Computed properties of In7GaS8 (Cm)

This crystal was built from GaS (P63/mmc) by replacing 87.5% of the Ga by In in an ordered pattern.

How was it computed?
The geometry is from rev-vdW-DF2 (VASP, 450 eV cutoff) under symmetry constraints. Single-point runs followed with the hybrid HSE06+D3(BJ) (VASP).

Computing times, on virtual CPUs of a shared Intel Xeon server
Method | k-points | One run
rev-vdW-DF2 (VASP) | 7×7×7 | 3.5 min on 16 CPUs
r2SCAN+D3(BJ) (VASP) | 7×7×7 | 4.9 min on 16 CPUs
HSE06+D3(BJ) (VASP) | 4×4×4 | 90 min on 16 CPUs
One run is the wall time to compute the 16-atom cell from scratch, at fixed geometry with those k-points, plus any analysis of its bands, orbitals and charges, which differs between methods.

The formation energy's elemental references include the S8 molecule.

Where are the atoms?
Monoclinic, Cm (No. 8), with a = 32.731 Å, b = 3.855 Å, c = 6.688 Å, β = 101.8°
S 2a (0.0438, 0, 0.711), 2a (0.5440, 0, 0.210), 2a (0.9552, 0, 0.283), 2a (0.4525, 0, 0.793), 2a (0.7955, 0, 0.113), 2a (0.2992, 0, 0.648), 2a (0.2066, 0, 0.872), 2a (0.7073, 0, 0.374)
In 2a (0.0817, 0, 0.081), 2a (0.5815, 0, 0.580), 2a (0.4190, 0, 0.419), 2a (0.9133, 0, 0.916), 2a (0.3321, 0, 0.328), 2a (0.1693, 0, 0.169), 2a (0.6689, 0, 0.668)
Ga 2a (0.8303, 0, 0.836)

What does the calculation predict?
Property | rev-vdW-DF2 | HSE06+D3(BJ)
Band gap (eV) | 0.59 | 1.54
Formation energy (eV/atom) | −0.608 | n/a
Volume per atom (Å³) | 25.82 | n/a

In rev-vdW-DF2 the gap is direct in this ordered cell; the valence edge is mainly S p; the conduction edge is mainly In s, S s and S p.

What is known of its stability?
At 0 K, the machine-learned potential PET-OMat-S+D3(BJ) finds no imaginary vibration in a supercell of 64 atoms. Its rev-vdW-DF2 energy of mixing from GaS and InS in the P63/mmc structure is +10 meV/atom.